Relaxed structures: Cu2InGaO4

Biaxial strain was applied to Cu2InGaO4 in the (0001) plane. Positive strain is tensile. The atoms and the rest of the lattice relaxed, so that the only stress is the imposed one.

Cu2InGaO4 (P-3m1), +2.4% biaxial strain in the (0001) plane, other dimensions held, relaxed in PBE:
{"group": "P-3m1", "cell": {"a": 3.263, "c": 11.645}, "sites": [["Cu", "2d", "1/3", "2/3", 0.2577], ["Ga", "1b", 0, 0, 0.5], ["In", "1a", 0, 0, 0], ["O", "2d", "1/3", "2/3", 0.0972], ["O", "2d", "1/3", "2/3", 0.4181]]}
